Relaxed structures: BaTe

In BaTe, every Te atom was replaced by S or Se. Each began in the structure of BaTe, and the atoms and the lattice relaxed within its symmetry.

BaTe (Fm-3m), relaxed in PBE (VASP):
{"group": "Fm-3m", "cell": {"a": 7.089}, "sites": [["Ba", "4a", 0, 0, 0], ["Te", "4b", 0, 0, 0.5]]}

BaSe (Fm-3m), held on the lattice of BaTe, relaxed in PBE (VASP):
{"group": "Fm-3m", "cell": {"a": 7.089}, "sites": [["Ba", "4a", 0, 0, 0], ["Se", "4b", 0, 0, 0.5]]}
